Relaxed structures: Hg4ZnS5

Biaxial strain was applied to Hg4ZnS5 in the (10-10) plane. Positive strain is tensile. Indices refer to the conventional cell of the ordered crystal (R3m). The atoms and the rest of the lattice relaxed, so that the only stress is the imposed one.

Hg4ZnS5 (R3m), -0.8% biaxial strain in the (10-10) plane, relaxed in PBE:
{"group": "Cm", "cell": {"a": 7.254, "b": 4.118, "c": 17.123, "beta": 98.59}, "sites": [["Hg", "2a", 0.2021, 0, 0.6105], ["Hg", "2a", 0.3001, 0.5, 0.4038], ["Hg", "2a", 0.3983, 0, 0.1977], ["Hg", "2a", 0.4957, 0.5, 0.9917], ["S", "2a", 0.0485, 0, 0.1428], ["S", "2a", 0.1465, 0.5, 0.9376], ["S", "2a", 0.2552, 0, 0.7624], ["S", "2a", 0.3522, 0.5, 0.555], ["S", "2a", 0.4504, 0, 0.3489], ["Zn", "2a", 0.101, 0.5, 0.7994]]}

Hg4ZnS5 (R3m), -1.6% biaxial strain in the (10-10) plane, relaxed in PBE:
{"group": "Cm", "cell": {"a": 7.318, "b": 4.085, "c": 17.011, "beta": 99.17}, "sites": [["Hg", "2a", 0.0062, 0, 0.0088], ["Hg", "2a", 0.103, 0.5, 0.8028], ["Hg", "2a", 0.2013, 0, 0.5966], ["Hg", "2a", 0.2994, 0.5, 0.3899], ["S", "2a", 0.0486, 0.5, 0.6507], ["S", "2a", 0.147, 0, 0.4446], ["S", "2a", 0.2435, 0.5, 0.2371], ["S", "2a", 0.3529, 0, 0.062], ["S", "2a", 0.4504, 0.5, 0.8568], ["Zn", "2a", 0.3977, 0, 0.2009]]}

Hg4ZnS5 (R3m), -2.4% biaxial strain in the (10-10) plane, relaxed in PBE:
{"group": "Cm", "cell": {"a": 7.383, "b": 4.052, "c": 16.898, "beta": 99.72}, "sites": [["Hg", "2a", 0.199, 0, 0.6097], ["Hg", "2a", 0.2971, 0.5, 0.4029], ["Hg", "2a", 0.3955, 0, 0.1967], ["Hg", "2a", 0.4918, 0.5, 0.9907], ["S", "2a", 0.0506, 0, 0.1437], ["S", "2a", 0.1477, 0.5, 0.9385], ["S", "2a", 0.2582, 0, 0.7634], ["S", "2a", 0.3539, 0.5, 0.5559], ["S", "2a", 0.4522, 0, 0.3498], ["Zn", "2a", 0.1039, 0.5, 0.7988]]}

Hg4ZnS5 (R3m), -2.4% biaxial strain in the (10-10) plane, other dimensions held, relaxed in PBE:
{"group": "Cm", "cell": {"a": 7.19, "b": 4.052, "c": 16.83, "beta": 98.19}, "sites": [["Hg", "2a", 0.0083, 0, 0.0087], ["Hg", "2a", 0.1035, 0.5, 0.8025], ["Hg", "2a", 0.2015, 0, 0.5961], ["Hg", "2a", 0.2991, 0.5, 0.3891], ["S", "2a", 0.0482, 0.5, 0.6509], ["S", "2a", 0.1459, 0, 0.4446], ["S", "2a", 0.2412, 0.5, 0.2367], ["S", "2a", 0.3544, 0, 0.0626], ["S", "2a", 0.4503, 0.5, 0.8572], ["Zn", "2a", 0.3974, 0, 0.2015]]}
